Relaxed structures: BaPbZr2O6

Biaxial strain was applied to BaPbZr2O6 in the (010) plane. Positive strain is tensile. Indices refer to the conventional cell of the ordered crystal (Pmm2). The atoms and the rest of the lattice relaxed, so that the only stress is the imposed one.

BaPbZr2O6 (Pmm2), relaxed in PBE (GPAW):
{"group": "Pmm2", "cell": {"a": 4.205, "b": 8.402, "c": 4.248}, "sites": [["Ba", "1a", 0, 0, 0.9485], ["O", "1c", 0.5, 0, 0.473], ["O", "1d", 0.5, 0.5, 0.5161], ["O", "2g", 0, 0.2558, 0.4938], ["O", "2h", 0.5, 0.2403, 0.974], ["Pb", "1b", 0, 0.5, 0.8515], ["Zr", "2h", 0.5, 0.2501, 0.4475]]}

BaPbZr2O6 (Pmm2), -3% biaxial strain in the (010) plane, relaxed in PBE (GPAW):
{"group": "Pmm2", "cell": {"a": 4.079, "b": 8.574, "c": 4.12}, "sites": [["Ba", "1a", 0, 0, 0.9525], ["O", "1c", 0.5, 0, 0.464], ["O", "1d", 0.5, 0.5, 0.5074], ["O", "2g", 0, 0.2584, 0.4967], ["O", "2h", 0.5, 0.2379, 0.9674], ["Pb", "1b", 0, 0.5, 0.8642], ["Zr", "2h", 0.5, 0.2502, 0.4516]]}

BaPbZr2O6 (Pmm2), -1.5% biaxial strain in the (010) plane, relaxed in PBE (GPAW):
{"group": "Pmm2", "cell": {"a": 4.142, "b": 8.484, "c": 4.184}, "sites": [["Ba", "1a", 0, 0, 0.9515], ["O", "1c", 0.5, 0, 0.4677], ["O", "1d", 0.5, 0.5, 0.5112], ["O", "2g", 0, 0.2564, 0.4947], ["O", "2h", 0.5, 0.2398, 0.9702], ["Pb", "1b", 0, 0.5, 0.8586], ["Zr", "2h", 0.5, 0.2502, 0.4504]]}

BaPbZr2O6 (Pmm2), +1.5% biaxial strain in the (010) plane, relaxed in PBE (GPAW):
{"group": "Pmm2", "cell": {"a": 4.268, "b": 8.325, "c": 4.312}, "sites": [["Ba", "1a", 0, 0, 0.9432], ["O", "1c", 0.5, 0, 0.4801], ["O", "1d", 0.5, 0.5, 0.5219], ["O", "2g", 0, 0.2557, 0.4933], ["O", "2h", 0.5, 0.24, 0.9794], ["Pb", "1b", 0, 0.5, 0.8432], ["Zr", "2h", 0.5, 0.2501, 0.443]]}

BaPbZr2O6 (Pmm2), +3% biaxial strain in the (010) plane, relaxed in PBE (GPAW):
{"group": "Pmm2", "cell": {"a": 4.331, "b": 8.249, "c": 4.375}, "sites": [["Ba", "1a", 0, 0, 0.9365], ["O", "1c", 0.5, 0, 0.4884], ["O", "1d", 0.5, 0.5, 0.5277], ["O", "2g", 0, 0.2559, 0.4927], ["O", "2h", 0.5, 0.2392, 0.9858], ["Pb", "1b", 0, 0.5, 0.8341], ["Zr", "2h", 0.5, 0.25, 0.438]]}

BaPbZr2O6 (Pmm2), +3% biaxial strain in the (010) plane, other dimensions held, relaxed in PBE (GPAW):
{"group": "Pmm2", "cell": {"a": 4.331, "b": 8.402, "c": 4.375}, "sites": [["Ba", "1a", 0, 0, 0.9376], ["O", "1c", 0.5, 0, 0.4854], ["O", "1d", 0.5, 0.5, 0.5218], ["O", "2g", 0, 0.2556, 0.4959], ["O", "2h", 0.5, 0.2378, 0.9881], ["Pb", "1b", 0, 0.5, 0.8267], ["Zr", "2h", 0.5, 0.2491, 0.4401]]}
